Hf2Ta3WC6 (P-3m1)

This crystal was built from Hf2Ta3NbC6 (P-3m1; itself made from HfTaC2 by substitution) by replacing Nb by W.

Method
Structure relaxed by r2SCAN in our DFT code. Also run on that structure: the hybrid HISS+SOC (our DFT code). Relaxed separately: PBEsol (our DFT code) and the machine-learned potential SevenNet-l3i5.

Computing times, on virtual CPUs of a shared AMD EPYC server
Method | k-points | One run
r2SCAN (our DFT code) | 12×12×2 | 75 s on 1 CPU
r2SCAN (GPAW) | 12×12×2 | not given
PBEsol (our DFT code) | 12×12×2 | 40 s on 1 CPU
MS1 (VASP) | 12×12×2 | not given
SCAN (VASP) | 12×12×2 | not given
HSE06 (our DFT code) | 11×11×2 | 93 s on 6 CPUs
HISS+SOC (our DFT code) | 11×11×2 | 2.9 min on 16 CPUs
SevenNet-l3i5 | n/a | under 1 s on 1 CPU
One run is the wall time to compute the 12-atom cell from scratch, at fixed geometry with those k-points, plus any analysis of its bands, orbitals and charges, which differs between methods.

The formation energy's elemental references include diamond-cubic C. HISS+SOC tends to make a metal's bands too wide and its moments too large, so a GGA is often nearer to measurement. HISS is a doubly range-separated hybrid on PBE, with exact exchange only at middle range. The density of states is a broadened average over interpolated bands, and can be 20% or more from the value at the Fermi level itself.

Structure
The crystal is trigonal (P-3m1). Its primitive cell in fractional coordinates:
a, b, c = 3.184, 3.184, 15.557 Å; α, β, γ = 90°, 90°, 120°
C 0 0 0.7584
C 0 0 0.2416
C 0.6667 0.3333 0.0786
C 0.6667 0.3333 0.5819
C 0.3333 0.6667 0.4181
C 0.3333 0.6667 0.9214
W 0 0 0
Hf 0.6667 0.3333 0.3309
Hf 0.3333 0.6667 0.6691
Ta 0 0 0.5
Ta 0.6667 0.3333 0.8398
Ta 0.3333 0.6667 0.1602

Stability
At 0 K, PBEsol finds an imaginary vibration in a supercell of 600 atoms, which may only come from too few k-points.

Properties
Property | r2SCAN | PBEsol | HISS+SOC | SevenNet-l3i5
Formation energy (eV/atom) | −0.739 | −0.674 | n/a | −0.651
Volume per atom (Å³) | 11.38 | 11.19 | n/a | 11.56
Bulk modulus (GPa) | n/a | 318 | n/a | 305
Density of states within 0.4 eV of E_F (states/eV per atom) | 0.29 | 0.30 | 0.24 | n/a
Shear modulus (GPa) | n/a | 220 | n/a | 140
Debye temperature from elasticity (K) | n/a | 578 | n/a | 469

It has no band gap in r2SCAN. It has none in HSE06 or HISS+SOC either.